Relaxed structures: MgLaRhSi2

In MgLaRhSi2, one Si atom in 10 was replaced by Zn, Ge or Sn. All runs used one cell of 25 atoms, in which the atoms and the lattice relaxed.

MgLaRhSi2 (I-4m2), relaxed in HSE12s:
{"group": "I-4m2", "cell": {"a": 4.14, "c": 10.857}, "sites": [["La", "2a", 0, 0, 0], ["Mg", "2d", 0, 0.5, 0.75], ["Rh", "2c", 0, 0.5, 0.25], ["Si", "4e", 0, 0, 0.3889]]}

Zn substituting for Si in MgLaRhSi2 (I-4m2), 1 in 10, relaxed in r2SCAN:
25
Lattice="6.2327 -2.0917 -5.4585 -2.0786 -6.2784 -5.4585 2.0786 6.2784 -5.4585" pbc="T T T"
Rh 6.243 -0.068 -13.721
Mg 4.149 -2.052 -13.629
La 4.155 -4.185 -10.962
La 4.148 -0.022 -10.905
Si 2.079 -6.262 -9.699
Si 2.068 -2.087 -9.722
Si 2.087 2.087 -9.722
Si 6.233 2.094 -9.585
Rh 4.145 -2.023 -8.262
Mg 2.149 -4.169 -8.213
Rh 0.013 -2.09 -8.176
Mg 2.078 0 -8.192
Mg 6.239 -0.039 -8.171
Rh 4.143 2.09 -8.176
Si 0.041 -4.183 -6.702
Si 0.009 0.014 -6.677
Si 4.147 -0.013 -6.677
Si 4.114 4.183 -6.702
Zn 4.155 -4.185 -6.611
La -2.072 -6.256 -5.446
La 2.075 -2.07 -5.415
La 2.08 2.071 -5.415
Si -0.002 -0.016 -4.241
Mg -0.073 -2.109 -2.754
Rh 2.078 0 -2.733

Zn substituting for Si in MgLaRhSi2 (I-4m2), 1 in 10, relaxed in PBEsol:
25
Lattice="6.1461 -2.0701 -5.4464 -2.0496 -6.2128 -5.4464 2.0496 6.2128 -5.4464" pbc="T T T"
Rh 6.157 -0.068 -13.687
Mg 4.091 -2.034 -13.599
La 4.101 -8.261 -10.885
La 4.097 -4.141 -10.939
La 4.093 -0.022 -10.885
Si 2.048 -6.197 -9.685
Si 2.038 -2.065 -9.71
Si 2.06 2.066 -9.71
Si 6.147 2.072 -9.575
Mg 2.126 -4.126 -8.195
Rh 0.019 -2.066 -8.156
Rh 4.087 -2.002 -8.241
Mg 2.049 0 -8.179
Mg 6.152 -0.036 -8.153
Rh 4.078 2.067 -8.156
Si 0.043 -4.139 -6.677
Si 0.011 0.012 -6.65
Si 4.087 -0.011 -6.65
Si 4.055 4.14 -6.677
Zn 4.097 -4.141 -6.583
La 2.049 -2.051 -5.406
La 2.049 2.051 -5.406
Si 0 -0.015 -4.238
Mg -0.078 -2.086 -2.748
Rh 2.049 0 -2.726

Zn substituting for Si in MgLaRhSi2 (I-4m2), 1 in 10, relaxed in HSE06:
25
Lattice="6.1583 -2.0839 -5.491 -2.0546 -6.257 -5.491 2.0546 6.257 -5.491" pbc="T T T"
Rh 6.174 -0.069 -13.807
Mg 4.098 -2.039 -13.708
La 4.109 -8.313 -10.968
La 4.105 -4.17 -11.034
La 4.1 -0.027 -10.968
Si 2.056 -6.241 -9.767
Si 2.041 -2.077 -9.792
Si 2.065 2.078 -9.792
Si 6.159 2.087 -9.628
Mg 2.109 -4.155 -8.285
Rh 4.091 -2.014 -8.316
Rh 0.026 -2.08 -8.22
Mg 2.053 0.001 -8.241
Mg 6.166 -0.044 -8.217
Rh 4.08 2.081 -8.22
Si 0.046 -4.169 -6.723
Zn 4.105 -4.17 -6.653
Si 0.011 0.016 -6.698
Si 4.095 -0.015 -6.698
Si 4.06 4.17 -6.723
La 2.054 -2.06 -5.444
La 2.051 2.061 -5.444
Si -0.005 -0.015 -4.276
Mg -0.057 -2.101 -2.794
Rh 2.053 0.001 -2.751

Zn substituting for Si in MgLaRhSi2 (I-4m2), 1 in 10, relaxed in HSE12s:
25
Lattice="6.1558 -2.0849 -5.4851 -2.0531 -6.2582 -5.4851 2.0531 6.2582 -5.4851" pbc="T T T"
Rh 6.171 -0.078 -13.798
Mg 4.093 -2.036 -13.693
La 4.11 -8.316 -10.956
La 4.103 -4.171 -11.024
La 4.096 -0.026 -10.956
Si 2.058 -6.242 -9.758
Si 2.041 -2.078 -9.779
Si 6.149 -2.101 -9.758
Si 2.063 2.078 -9.779
Si 6.157 2.087 -9.608
Mg 2.107 -4.156 -8.277
Rh 4.089 -2.006 -8.313
Rh 0.026 -2.081 -8.21
Mg 2.052 0 -8.232
Mg 6.167 -0.049 -8.208
Rh 4.078 2.082 -8.21
Si 0.049 -4.169 -6.715
Si 0.009 0.017 -6.693
Si 4.095 -0.016 -6.693
Si 4.055 4.17 -6.715
Zn 4.103 -4.171 -6.644
La 2.052 -2.06 -5.438
La 2.052 2.06 -5.438
Mg -0.056 -2.101 -2.792
Rh 2.052 0 -2.748

Ge substituting for Si in MgLaRhSi2 (I-4m2), 1 in 10, relaxed in r2SCAN:
25
Lattice="6.2364 -2.0949 -5.4407 -2.0787 -6.2845 -5.4407 2.0787 6.2845 -5.4407" pbc="T T T"
Mg 4.154 -2.061 -13.594
Rh 6.241 -0.07 -13.648
La 4.158 -4.19 -10.906
La 4.156 -0.003 -10.881
Si 2.082 -6.279 -9.671
Si 2.079 -2.095 -9.666
Si 6.233 -2.101 -9.671
Si 2.079 2.094 -9.666
Si 6.236 2.095 -9.574
Mg 2.093 -4.19 -8.167
Rh 0.007 -2.104 -8.154
Rh 4.153 -2.025 -8.207
Mg 2.079 0 -8.17
Mg 6.24 -0.034 -8.154
Rh 4.151 2.104 -8.154
Si 0.009 -4.192 -6.658
Si 0.004 -0.01 -6.661
Si 4.153 0.01 -6.661
Si 4.149 4.192 -6.658
Ge 4.158 -4.19 -6.619
La -2.077 -6.282 -5.441
La 2.079 -2.091 -5.437
La 2.079 2.091 -5.437
Mg -0.014 -2.094 -2.727
Rh 2.079 0 -2.725

Ge substituting for Si in MgLaRhSi2 (I-4m2), 1 in 10, relaxed in PBEsol:
25
Lattice="6.1702 -2.0701 -5.4212 -2.0566 -6.2098 -5.4212 2.0566 6.2098 -5.4212" pbc="T T T"
Rh 6.174 -0.059 -13.593
Mg 4.11 -2.041 -13.546
La 4.113 -4.14 -10.862
La 4.112 -0.004 -10.841
Si 2.059 -6.206 -9.645
Si 2.056 -2.07 -9.641
Si 6.168 -2.074 -9.645
Si 2.058 2.07 -9.641
Si 6.17 2.07 -9.556
Rh 4.11 -2.011 -8.172
Mg 2.07 -4.141 -8.14
Rh 0.007 -2.077 -8.124
Mg 2.057 0 -8.14
Mg 6.174 -0.029 -8.124
Rh 4.106 2.077 -8.124
Si 0.009 -4.142 -6.627
Ge 4.113 -4.14 -6.592
Si 0.004 -0.008 -6.629
Si 4.109 0.008 -6.629
Si 4.104 4.142 -6.627
La -2.055 -6.206 -5.42
La 2.056 -2.066 -5.417
La 2.057 2.066 -5.417
Mg -0.013 -2.069 -2.719
Rh 2.057 0 -2.713

Ge substituting for Si in MgLaRhSi2 (I-4m2), 1 in 10, relaxed in HSE06:
25
Lattice="6.2009 -2.0806 -5.4493 -2.0666 -6.2409 -5.4493 2.0666 6.2409 -5.4493" pbc="T T T"
Rh 6.206 -0.067 -13.664
Mg 4.131 -2.05 -13.616
La 4.134 -4.161 -10.917
La 4.131 -0.003 -10.899
Si 2.071 -6.237 -9.697
Si 2.068 -2.08 -9.692
Si 6.197 -2.085 -9.697
Si 2.066 2.079 -9.692
Si 6.201 2.08 -9.606
Mg 2.075 -4.162 -8.182
Rh 0.004 -2.088 -8.168
Rh 4.129 -2.014 -8.215
Mg 2.067 0 -8.181
Mg 6.204 -0.031 -8.166
Rh 4.129 2.087 -8.168
Si 0.007 -4.161 -6.658
Si 0.004 -0.009 -6.661
Si 4.13 0.009 -6.661
Si 4.127 4.16 -6.658
Ge 4.134 -4.161 -6.627
La -2.064 -6.238 -5.449
La 2.066 -2.076 -5.445
La 2.068 2.076 -5.445
Mg -0.008 -2.08 -2.732
Rh 2.067 0 -2.728

Ge substituting for Si in MgLaRhSi2 (I-4m2), 1 in 10, relaxed in HSE12s:
25
Lattice="6.1986 -2.0802 -5.4422 -2.0658 -6.2397 -5.4422 2.0658 6.2397 -5.4422" pbc="T T T"
Mg 4.129 -2.048 -13.598
Rh 6.203 -0.07 -13.647
La 4.133 -4.16 -10.902
La 4.129 -0.003 -10.885
Si 2.071 -6.235 -9.684
Si 2.068 -2.079 -9.677
Si 6.194 -2.085 -9.684
Si 2.065 2.079 -9.677
Si 6.198 2.08 -9.592
Mg 2.072 -4.161 -8.171
Rh 0.004 -2.087 -8.157
Rh 4.128 -2.011 -8.204
Mg 2.066 0 -8.171
Mg 6.202 -0.032 -8.156
Rh 4.129 2.087 -8.157
Si 0.004 -0.009 -6.654
Si 4.129 0.009 -6.654
Si 0.007 -4.16 -6.65
Ge 4.133 -4.16 -6.619
Si 4.126 4.159 -6.65
La -2.063 -6.237 -5.442
La 2.065 -2.076 -5.438
La 2.067 2.076 -5.438
Mg -0.006 -2.079 -2.729
Rh 2.066 0 -2.725

Sn substituting for Si in MgLaRhSi2 (I-4m2), 1 in 10, relaxed in r2SCAN:
25
Lattice="6.2962 -2.1014 -5.4768 -2.1 -6.3082 -5.4768 2.1 6.3082 -5.4768" pbc="T T T"
Rh 6.298 -0.166 -13.794
Mg 4.172 -2.049 -13.67
La 4.197 -4.204 -10.929
La 0.028 0.018 -10.927
La 4.169 -0.018 -10.927
Si 2.102 -6.316 -9.759
Si 6.292 -2.093 -9.759
Si 2.088 -2.099 -9.713
Si 2.109 2.1 -9.713
Si 6.297 2.104 -9.565
Mg 1.955 -4.227 -8.27
Rh 4.196 -1.934 -8.317
Rh -0.011 -2.111 -8.184
Mg 6.322 -0.052 -8.193
Mg 2.099 0 -8.211
Rh 4.209 2.112 -8.184
Sn 4.197 -4.204 -6.758
Si -0.013 -4.198 -6.663
Si -0.002 -0.011 -6.718
Si 4.2 0.011 -6.718
Si 4.211 4.199 -6.663
La 2.079 -2.077 -5.473
La 2.119 2.077 -5.473
Mg 0.142 -2.08 -2.794
Rh 2.099 0 -2.741

Sn substituting for Si in MgLaRhSi2 (I-4m2), 1 in 10, relaxed in PBEsol:
25
Lattice="6.2211 -2.0784 -5.4581 -2.0743 -6.2371 -5.4581 2.0743 6.2371 -5.4581" pbc="T T T"
Rh 6.224 -0.148 -13.745
Mg 4.122 -2.028 -13.622
Si 6.218 -2.085 -12.142
La 4.147 -4.158 -10.902
La 0.029 0.021 -10.889
La 4.119 -0.021 -10.889
Si 2.078 -6.247 -9.732
Si 2.061 -2.073 -9.693
Si 6.217 -2.068 -9.732
Si 2.087 2.073 -9.693
Si 6.221 2.08 -9.542
Rh 4.145 -1.93 -8.286
Mg 1.954 -4.176 -8.247
Rh -0.005 -2.084 -8.157
Mg 6.247 -0.05 -8.164
Mg 2.074 0 -8.181
Rh 4.152 2.084 -8.157
Sn 4.147 -4.158 -6.71
Si 4.151 0.007 -6.684
Si -0.003 -4.153 -6.639
Si 4.151 4.153 -6.639
La 2.053 -2.052 -5.45
La 2.095 2.052 -5.45
Mg 0.12 -2.06 -2.789
Rh 2.074 0 -2.731

Sn substituting for Si in MgLaRhSi2 (I-4m2), 1 in 10, relaxed in HSE06:
25
Lattice="6.2556 -2.0882 -5.485 -2.0863 -6.2681 -5.485 2.0863 6.2681 -5.485" pbc="T T T"
Rh 6.259 -0.166 -13.806
Mg 4.146 -2.041 -13.692
La 4.17 -4.178 -10.941
La 0.03 0.019 -10.949
La 4.141 -0.018 -10.949
Si 2.092 -6.277 -9.781
Si 6.248 -2.079 -9.781
Si 2.078 -2.084 -9.739
Si 2.093 2.085 -9.739
Si 6.256 2.09 -9.602
Mg 1.941 -4.197 -8.284
Rh 4.168 -1.921 -8.321
Rh -0.016 -2.092 -8.197
Mg 2.085 0 -8.222
Mg 6.28 -0.047 -8.207
Rh 4.186 2.092 -8.197
Sn 4.17 -4.178 -6.764
Si -0.014 -4.166 -6.665
Si -0.003 -0.008 -6.714
Si 4.173 0.008 -6.714
Si 4.185 4.167 -6.665
La 2.064 -2.063 -5.478
La 2.106 2.064 -5.478
Mg 0.144 -2.07 -2.799
Rh 2.085 0 -2.744

Sn substituting for Si in MgLaRhSi2 (I-4m2), 1 in 10, relaxed in HSE12s:
25
Lattice="6.2551 -2.0872 -5.4773 -2.0866 -6.2663 -5.4773 2.0866 6.2663 -5.4773" pbc="T T T"
Rh 6.257 -0.172 -13.785
Mg 4.144 -2.04 -13.674
La 4.169 -4.176 -10.921
La 0.029 0.017 -10.933
La 4.141 -0.016 -10.933
Si 2.091 -6.275 -9.769
Si 6.247 -2.077 -9.769
Si 2.079 -2.084 -9.722
Si 2.091 2.085 -9.722
Si 6.256 2.09 -9.59
Mg 1.931 -4.199 -8.272
Rh 4.169 -1.914 -8.308
Rh -0.019 -2.092 -8.185
Mg 2.085 0 -8.211
Mg 6.281 -0.046 -8.197
Rh 4.189 2.093 -8.185
Sn 4.169 -4.176 -6.764
Si -0.017 -4.163 -6.652
Si -0.004 -0.009 -6.708
Si 4.174 0.01 -6.708
Si 4.187 4.164 -6.652
La 2.065 -2.063 -5.472
La 2.105 2.064 -5.472
Mg 0.153 -2.067 -2.795
Rh 2.085 0 -2.739
